Relaxed structures: TiNbC

In TiNbC, every C atom was replaced by B, Si or Ge. Each began in the structure of TiNbC, and the atoms and the lattice relaxed within its symmetry.

TiNbC (P3m1), relaxed in vdW-DF-cx (SIESTA):
{"group": "P3m1", "cell": {"a": 3.065, "c": 4.902}, "sites": [["C", "1a", 0, 0, 0.0068], ["Nb", "1c", "2/3", "1/3", 0.7463], ["Ti", "1b", "1/3", "2/3", 0.2468]]}

TiNbB (P3m1), relaxed in PBE (GPAW):
{"group": "P3m1", "cell": {"a": 3.176, "c": 4.972}, "sites": [["B", "1a", 0, 0, 0.9981], ["Nb", "1c", "2/3", "1/3", 0.7447], ["Ti", "1b", "1/3", "2/3", 0.2573]]}

TiNbB (P3m1), relaxed in r2SCAN (our DFT code):
{"group": "P3m1", "cell": {"a": 3.177, "c": 4.971}, "sites": [["B", "1a", 0, 0, 0.9979], ["Nb", "1c", "2/3", "1/3", 0.7454], ["Ti", "1b", "1/3", "2/3", 0.2567]]}

TiNbB (P3m1), relaxed in vdW-DF-cx (SIESTA):
{"group": "P3m1", "cell": {"a": 3.158, "c": 4.903}, "sites": [["B", "1a", 0, 0, 0.9988], ["Nb", "1c", "2/3", "1/3", 0.739], ["Ti", "1b", "1/3", "2/3", 0.2622]]}

TiNbSi (P3m1), unstable to distortion according to a learned potential, relaxed in PBE (GPAW):
{"group": "P3m1", "cell": {"a": 3.311, "c": 5.487}, "sites": [["Nb", "1c", "2/3", "1/3", 0.6938], ["Si", "1a", 0, 0, 0.9987], ["Ti", "1b", "1/3", "2/3", 0.3075]]}

TiNbSi (P3m1), unstable to distortion according to a learned potential, relaxed in r2SCAN (our DFT code):
{"group": "P3m1", "cell": {"a": 3.336, "c": 5.4}, "sites": [["Nb", "1c", "2/3", "1/3", 0.6977], ["Si", "1a", 0, 0, 0.9988], ["Ti", "1b", "1/3", "2/3", 0.3034]]}

TiNbSi (P3m1), unstable to distortion according to a learned potential, relaxed in vdW-DF-cx (SIESTA):
{"group": "P3m1", "cell": {"a": 3.261, "c": 5.525}, "sites": [["Nb", "1c", "2/3", "1/3", 0.6887], ["Si", "1a", 0, 0, 0.9986], ["Ti", "1b", "1/3", "2/3", 0.3127]]}

TiNbGe (P3m1), unstable to distortion according to a learned potential, relaxed in PBE (GPAW):
{"group": "P3m1", "cell": {"a": 3.068, "c": 6.455}, "sites": [["Ge", "1a", 0, 0, 0.0007], ["Nb", "1c", "2/3", "1/3", 0.6721], ["Ti", "1b", "1/3", "2/3", 0.3271]]}

TiNbGe (P3m1), unstable to distortion according to a learned potential, relaxed in r2SCAN (our DFT code):
{"group": "P3m1", "cell": {"a": 3.083, "c": 6.363}, "sites": [["Ge", "1a", 0, 0, 0.0014], ["Nb", "1c", "2/3", "1/3", 0.6726], ["Ti", "1b", "1/3", "2/3", 0.326]]}

TiNbGe (P3m1), unstable to distortion according to a learned potential, relaxed in vdW-DF-cx (SIESTA):
{"group": "P3m1", "cell": {"a": 3.045, "c": 6.438}, "sites": [["Ge", "1a", 0, 0, 0.0013], ["Nb", "1c", "2/3", "1/3", 0.6707], ["Ti", "1b", "1/3", "2/3", 0.328]]}

TiNbB (P3m1), held on the lattice of TiNbC, relaxed in PBEsol (our DFT code):
{"group": "P3m1", "cell": {"a": 3.057, "c": 4.896}, "sites": [["B", "1a", 0, 0, 0.0006], ["Nb", "1c", "2/3", "1/3", 0.7368], ["Ti", "1b", "1/3", "2/3", 0.2625]]}

TiNbB (P3m1), held on the lattice of TiNbC, relaxed in PBE (GPAW):
{"group": "P3m1", "cell": {"a": 3.085, "c": 4.939}, "sites": [["B", "1a", 0, 0, 0.9998], ["Nb", "1c", "2/3", "1/3", 0.739], ["Ti", "1b", "1/3", "2/3", 0.2612]]}

TiNbB (P3m1), held on the lattice of TiNbC, relaxed in r2SCAN (our DFT code):
{"group": "P3m1", "cell": {"a": 3.083, "c": 4.934}, "sites": [["B", "1a", 0, 0, 0.9998], ["Nb", "1c", "2/3", "1/3", 0.7395], ["Ti", "1b", "1/3", "2/3", 0.2608]]}

TiNbB (P3m1), held on the lattice of TiNbC, relaxed in vdW-DF-cx (SIESTA):
{"group": "P3m1", "cell": {"a": 3.065, "c": 4.902}, "sites": [["B", "1a", 0, 0, 0.0006], ["Nb", "1c", "2/3", "1/3", 0.7349], ["Ti", "1b", "1/3", "2/3", 0.2645]]}
